NbSiSe (P4/nmm)

The starting structure is a calculated one from the Alexandria database (agm002188288).

We optimised the atoms and lattice with plane-wave r2SCAN+D3(BJ) in our DFT code, keeping the symmetry. We then ran the hybrid HSE06+D3(BJ) (our DFT code) and the hybrid HISS+SOC (our DFT code) on the result. For comparison we relaxed it with rVV10 (our DFT code).

Computing times, on virtual CPUs of a shared AMD EPYC server
Method | k-points | One run
r2SCAN+D3(BJ) (our DFT code) | 11×11×4 | 33 s on 1 CPU
r2SCAN+D3(BJ) (GPAW) | 11×11×4 | not given
rVV10 (our DFT code) | 11×11×4 | 26 s on 1 CPU
r2SCAN (our DFT code) | 11×11×4 | 28 s on 1 CPU
OFR2 (VASP) | 11×11×4 | not given
HSE06+D3(BJ) (our DFT code) | 10×10×4 | 44 s on 4 CPUs
HISS+SOC (our DFT code) | 10×10×4 | 2.6 min on 16 CPUs
PBEsol+DMFT (w2dynamics) | 10×10×4 | not given
One run is the wall time to compute the 6-atom cell from scratch, at fixed geometry with those k-points, plus any analysis of its bands, orbitals and charges, which differs between methods. DMFT's k-points and times are for primitive cells, which can have fewer atoms, and one run covers its bands and all the iterations of its loop.

HSE06+D3(BJ) tends to make a metal's bands too wide and its moments too large, so a GGA is often nearer to measurement. HISS+SOC tends to make a metal's bands too wide and its moments too large, so a GGA is often nearer to measurement. HISS is a doubly range-separated hybrid on PBE, with exact exchange only at middle range. The density of states is a broadened average over interpolated bands, and can be 20% or more from the value at the Fermi level itself. The k-mesh alone can make changes of about 3% in the density of states, so its trend here is hardly resolved.

Property | Method and value
Formation energy (eV/atom) | r2SCAN+D3(BJ) gives −0.774, rVV10 gives −0.588
Volume per atom (Å³) | r2SCAN+D3(BJ) gives 18.21, rVV10 gives 19.06
Bulk modulus (GPa) | rVV10 gives 64
Density of states at E_F (states/eV per atom) | r2SCAN+D3(BJ) gives 0.39, HSE06+D3(BJ) gives 0.32, rVV10 gives 0.45, HISS+SOC gives 0.29
Shear modulus (GPa) | rVV10 gives 36
Highest phonon at Γ (cm⁻¹) | rVV10 gives 433

It has no band gap in r2SCAN+D3(BJ), and the states at the Fermi level are mainly Nb d. It has none in HSE06+D3(BJ) or HISS+SOC either. Dynamical mean-field theory (PBEsol+DMFT in w2dynamics; U = 3 eV and J = 0.48 eV on Nb d; a static U of 3 eV on Se p) describes the paramagnet at 600 K. Such results depend on U and J, and some true Mott insulators stay metals. The paramagnet is a Fermi liquid. It has a mass enhancement of 1.1 and no large unscreened d moment.

At 0 K, rVV10 finds no imaginary vibration at the zone centre.

The crystal is tetragonal (P4/nmm). Its primitive cell in fractional coordinates:
a, b, c = 3.421, 3.421, 9.335 Å; α, β, γ = 90°, 90°, 90°
Si 0 0 0
Si 0.5 0.5 0
Se 0.5 0 0.6569
Se 0 0.5 0.3431
Nb 0.5 0 0.2132
Nb 0 0.5 0.7868